Relaxed structures: CuZn2P2O8

Biaxial strain was applied to CuZn2P2O8 in the (100) plane. Positive strain is tensile. Indices refer to the conventional cell of the ordered crystal (P-1). The atoms and the rest of the lattice relaxed, so that the only stress is the imposed one.

CuZn2P2O8 (P-1), spin-polarized, relaxed in PBEsol (GPAW):
{"group": "P-1", "cell": {"a": 4.877, "b": 5.228, "c": 6.5, "alpha": 71.43, "beta": 86.63, "gamma": 67.64}, "sites": [["Cu", "1a", 0, 0, 0], ["O", "2i", 0.1429, 0.6676, 0.6567], ["O", "2i", 0.2341, 0.2238, 0.9941], ["O", "2i", 0.3348, 0.6363, 0.1727], ["O", "2i", 0.402, 0.1525, 0.6323], ["P", "2i", 0.3577, 0.3548, 0.774], ["Zn", "2i", 0.2815, 0.251, 0.3085]]}

CuZn2P2O8 (P-1), -1.2% biaxial strain in the (100) plane, spin-polarized, relaxed in HSE06 (VASP):
{"group": "P-1", "cell": {"a": 4.909, "b": 5.173, "c": 6.449, "alpha": 71.91, "beta": 87.14, "gamma": 68.02}, "sites": [["Cu", "1a", 0, 0, 0], ["O", "2i", 0.1467, 0.6661, 0.6634], ["O", "2i", 0.2353, 0.2239, 0.9903], ["O", "2i", 0.3389, 0.6384, 0.1705], ["O", "2i", 0.4015, 0.1579, 0.6325], ["P", "2i", 0.3587, 0.3562, 0.7758], ["Zn", "2i", 0.2785, 0.25, 0.3099]]}

CuZn2P2O8 (P-1), -1.2% biaxial strain in the (100) plane, spin-polarized, relaxed in PBEsol (GPAW):
{"group": "P-1", "cell": {"a": 4.909, "b": 5.165, "c": 6.422, "alpha": 71.43, "beta": 86.79, "gamma": 67.96}, "sites": [["Cu", "1a", 0, 0, 0], ["O", "2i", 0.1456, 0.6747, 0.6559], ["O", "2i", 0.2338, 0.2249, 0.9952], ["O", "2i", 0.3353, 0.6346, 0.1715], ["O", "2i", 0.4005, 0.1544, 0.6313], ["P", "2i", 0.3583, 0.3588, 0.774], ["Zn", "2i", 0.2754, 0.2484, 0.3104]]}

CuZn2P2O8 (P-1), -1.2% biaxial strain in the (100) plane, spin-polarized, relaxed in r2SCAN (VASP):
{"group": "P-1", "cell": {"a": 4.893, "b": 5.147, "c": 6.397, "alpha": 71.47, "beta": 86.74, "gamma": 68.19}, "sites": [["Cu", "1a", 0, 0, 0], ["O", "2i", 0.1494, 0.673, 0.6592], ["O", "2i", 0.2341, 0.2264, 0.9928], ["O", "2i", 0.3363, 0.6361, 0.1717], ["O", "2i", 0.3994, 0.1589, 0.632], ["P", "2i", 0.3591, 0.36, 0.7744], ["Zn", "2i", 0.2753, 0.2453, 0.3117]]}

CuZn2P2O8 (P-1), -2.4% biaxial strain in the (100) plane, spin-polarized, relaxed in HSE06 (VASP):
{"group": "P-1", "cell": {"a": 4.94, "b": 5.11, "c": 6.37, "alpha": 71.91, "beta": 87.25, "gamma": 68.29}, "sites": [["Cu", "1a", 0, 0, 0], ["O", "2i", 0.1492, 0.6735, 0.663], ["O", "2i", 0.2349, 0.2252, 0.9913], ["O", "2i", 0.3393, 0.6366, 0.1694], ["O", "2i", 0.4003, 0.1605, 0.6312], ["P", "2i", 0.3594, 0.3605, 0.7758], ["Zn", "2i", 0.2729, 0.247, 0.3116]]}

CuZn2P2O8 (P-1), -2.4% biaxial strain in the (100) plane, spin-polarized, relaxed in PBEsol (GPAW):
{"group": "P-1", "cell": {"a": 4.943, "b": 5.102, "c": 6.344, "alpha": 71.43, "beta": 86.93, "gamma": 68.26}, "sites": [["Cu", "1a", 0, 0, 0], ["O", "2i", 0.1484, 0.6817, 0.6549], ["O", "2i", 0.2331, 0.2262, 0.9962], ["O", "2i", 0.3361, 0.6328, 0.1702], ["O", "2i", 0.3997, 0.1561, 0.6306], ["P", "2i", 0.3591, 0.3629, 0.7741], ["Zn", "2i", 0.2691, 0.2456, 0.3127]]}

CuZn2P2O8 (P-1), -2.4% biaxial strain in the (100) plane, spin-polarized, relaxed in r2SCAN (VASP):
{"group": "P-1", "cell": {"a": 4.929, "b": 5.084, "c": 6.319, "alpha": 71.47, "beta": 86.97, "gamma": 68.47}, "sites": [["Cu", "1a", 0, 0, 0], ["O", "2i", 0.1522, 0.6806, 0.6582], ["O", "2i", 0.2336, 0.2277, 0.9931], ["O", "2i", 0.337, 0.6342, 0.1702], ["O", "2i", 0.3989, 0.1615, 0.6304], ["P", "2i", 0.3601, 0.3643, 0.7742], ["Zn", "2i", 0.2682, 0.2421, 0.313]]}

CuZn2P2O8 (P-1), -3.6% biaxial strain in the (100) plane, spin-polarized, relaxed in HSE06 (VASP):
{"group": "P-1", "cell": {"a": 4.973, "b": 5.047, "c": 6.292, "alpha": 71.91, "beta": 87.32, "gamma": 68.54}, "sites": [["Cu", "1a", 0, 0, 0], ["O", "2i", 0.1519, 0.681, 0.6623], ["O", "2i", 0.2341, 0.2266, 0.9922], ["O", "2i", 0.34, 0.6346, 0.1681], ["O", "2i", 0.3997, 0.1628, 0.63], ["P", "2i", 0.3602, 0.3647, 0.776], ["Zn", "2i", 0.2668, 0.244, 0.3137]]}

CuZn2P2O8 (P-1), -3.6% biaxial strain in the (100) plane, spin-polarized, relaxed in PBEsol (GPAW):
{"group": "P-1", "cell": {"a": 4.98, "b": 5.039, "c": 6.266, "alpha": 71.43, "beta": 87.04, "gamma": 68.53}, "sites": [["Cu", "1a", 0, 0, 0], ["O", "2i", 0.1512, 0.6889, 0.6538], ["O", "2i", 0.2322, 0.2275, 0.997], ["O", "2i", 0.3368, 0.6308, 0.1689], ["O", "2i", 0.3997, 0.1577, 0.6299], ["P", "2i", 0.3601, 0.367, 0.7743], ["Zn", "2i", 0.2625, 0.2424, 0.3154]]}

CuZn2P2O8 (P-1), -3.6% biaxial strain in the (100) plane, spin-polarized, relaxed in r2SCAN (VASP):
{"group": "P-1", "cell": {"a": 4.965, "b": 5.022, "c": 6.242, "alpha": 71.47, "beta": 87.07, "gamma": 68.72}, "sites": [["Cu", "1a", 0, 0, 0], ["O", "2i", 0.1541, 0.688, 0.6575], ["O", "2i", 0.2326, 0.2289, 0.9939], ["O", "2i", 0.3383, 0.632, 0.1689], ["O", "2i", 0.3984, 0.1638, 0.6293], ["P", "2i", 0.3605, 0.3687, 0.7743], ["Zn", "2i", 0.2631, 0.2383, 0.3154]]}

CuZn2P2O8 (P-1), -3.6% biaxial strain in the (100) plane, other dimensions held, spin-polarized, relaxed in HSE06 (VASP):
{"group": "P-1", "cell": {"a": 4.856, "b": 5.047, "c": 6.292, "alpha": 71.91, "beta": 87.09, "gamma": 68.44}, "sites": [["Cu", "1a", 0, 0, 0], ["O", "2i", 0.1554, 0.6845, 0.6618], ["O", "2i", 0.2354, 0.2294, 0.9932], ["O", "2i", 0.3309, 0.6372, 0.1715], ["O", "2i", 0.3939, 0.1641, 0.6307], ["P", "2i", 0.3609, 0.3657, 0.7752], ["Zn", "2i", 0.2703, 0.2411, 0.3137]]}

CuZn2P2O8 (P-1), -3.6% biaxial strain in the (100) plane, other dimensions held, spin-polarized, relaxed in PBEsol (GPAW):
{"group": "P-1", "cell": {"a": 4.852, "b": 5.039, "c": 6.266, "alpha": 71.43, "beta": 86.73, "gamma": 68.36}, "sites": [["Cu", "1a", 0, 0, 0], ["O", "2i", 0.1552, 0.6931, 0.653], ["O", "2i", 0.2332, 0.231, 0.9979], ["O", "2i", 0.3269, 0.6337, 0.1732], ["O", "2i", 0.3926, 0.1585, 0.631], ["P", "2i", 0.3607, 0.3681, 0.7733], ["Zn", "2i", 0.2662, 0.24, 0.3155]]}

CuZn2P2O8 (P-1), -3.6% biaxial strain in the (100) plane, other dimensions held, spin-polarized, relaxed in r2SCAN (VASP):
{"group": "P-1", "cell": {"a": 4.838, "b": 5.022, "c": 6.242, "alpha": 71.47, "beta": 86.76, "gamma": 68.6}, "sites": [["Cu", "1a", 0, 0, 0], ["O", "2i", 0.1586, 0.6909, 0.6568], ["O", "2i", 0.2339, 0.2321, 0.9953], ["O", "2i", 0.3282, 0.6355, 0.173], ["O", "2i", 0.3919, 0.1638, 0.6308], ["P", "2i", 0.3616, 0.3689, 0.7737], ["Zn", "2i", 0.2661, 0.237, 0.3158]]}
